Relaxed structures: Al2PAs

In Al2PAs, every As atom was replaced by N or Sb. Each began in the structure of Al2PAs, and the atoms and the lattice relaxed within its symmetry.

Al2PAs (R3m), relaxed in PBEsol (VASP):
{"group": "R3m", "cell": {"a": 3.942, "c": 19.318}, "sites": [["Al", "3a", 0, 0, 0.5026], ["Al", "3a", 0, 0, 0.9975], ["As", "3a", 0, 0, 0.1246], ["P", "3a", 0, 0, 0.6253]]}

Al2PN (R3m), relaxed in LDA (ABINIT):
{"group": "R3m", "cell": {"a": 3.412, "c": 17.298}, "sites": [["Al", "3a", 0, 0, 0.5125], ["Al", "3a", 0, 0, 0.9841], ["N", "3a", 0, 0, 0.8753], ["P", "3a", 0, 0, 0.3781]]}

Al2PSb (R3m), relaxed in PBEsol (VASP):
{"group": "R3m", "cell": {"a": 4.106, "c": 20.246}, "sites": [["Al", "3a", 0, 0, 0.0077], ["Al", "3a", 0, 0, 0.4915], ["P", "3a", 0, 0, 0.3743], ["Sb", "3a", 0, 0, 0.8765]]}

Al2PSb (R3m), relaxed in LDA (ABINIT):
{"group": "R3m", "cell": {"a": 4.068, "c": 20.047}, "sites": [["Al", "3a", 0, 0, 0.0075], ["Al", "3a", 0, 0, 0.4917], ["P", "3a", 0, 0, 0.3744], ["Sb", "3a", 0, 0, 0.8764]]}

Al2PSb (R3m), held on the lattice of Al2PAs, relaxed in PBEsol (VASP):
{"group": "R3m", "cell": {"a": 3.942, "c": 19.318}, "sites": [["Al", "3a", 0, 0, 0.5094], ["Al", "3a", 0, 0, 0.9907], ["P", "3a", 0, 0, 0.6276], ["Sb", "3a", 0, 0, 0.1223]]}

Al2PSb (R3m), held on the lattice of Al2PAs, relaxed in LDA (ABINIT):
{"group": "R3m", "cell": {"a": 3.906, "c": 19.14}, "sites": [["Al", "3a", 0, 0, 0.5091], ["Al", "3a", 0, 0, 0.991], ["P", "3a", 0, 0, 0.6274], ["Sb", "3a", 0, 0, 0.1224]]}

Al2PSb (R3m), held on the lattice of Al2PAs, relaxed in r2SCAN (VASP):
{"group": "R3m", "cell": {"a": 3.94, "c": 19.312}, "sites": [["Al", "3a", 0, 0, 0.5092], ["Al", "3a", 0, 0, 0.9911], ["P", "3a", 0, 0, 0.6271], ["Sb", "3a", 0, 0, 0.1226]]}
